Relaxed structures: ScTaC2

In ScTaC2, one Ta atom in 7 was replaced by Ti, Nb or W. All runs used one cell of 28 atoms, in which the atoms and the lattice relaxed.

Ti substituting for Ta in ScTaC2 (R-3m), 1 in 7, relaxed in PBEsol (VASP):
{"group": "R-3", "cell": {"a": 8.384, "c": 15.75}, "sites": [["C", "6c", 0, 0, 0.2546], ["C", "18f", 0.0473, 0.2381, 0.4119], ["C", "18f", 0.0476, 0.2378, 0.9221], ["Sc", "3b", 0, 0, 0.5], ["Sc", "18f", 0.0476, 0.2375, 0.1663], ["Ta", "18f", 0.0493, 0.2401, 0.6667], ["Ti", "3a", 0, 0, 0]]}

Nb substituting for Ta in ScTaC2 (R-3m), 1 in 7, relaxed in PBEsol (VASP):
{"group": "R-3", "cell": {"a": 8.396, "c": 15.779}, "sites": [["C", "6c", 0, 0, 0.2548], ["C", "18f", 0.0474, 0.238, 0.4118], ["C", "18f", 0.0478, 0.2387, 0.9214], ["Nb", "3a", 0, 0, 0], ["Sc", "3b", 0, 0, 0.5], ["Sc", "18f", 0.0479, 0.238, 0.1666], ["Ta", "18f", 0.0478, 0.2382, 0.6667]]}

W substituting for Ta in ScTaC2 (R-3m), 1 in 7, relaxed in PBEsol (VASP):
{"group": "R-3", "cell": {"a": 8.368, "c": 15.766}, "sites": [["C", "6c", 0, 0, 0.2548], ["C", "18f", 0.0468, 0.2345, 0.922], ["C", "18f", 0.0474, 0.2383, 0.4119], ["Sc", "3b", 0, 0, 0.5], ["Sc", "18f", 0.0466, 0.2378, 0.1667], ["Ta", "18f", 0.0479, 0.2383, 0.6665], ["W", "3a", 0, 0, 0]]}
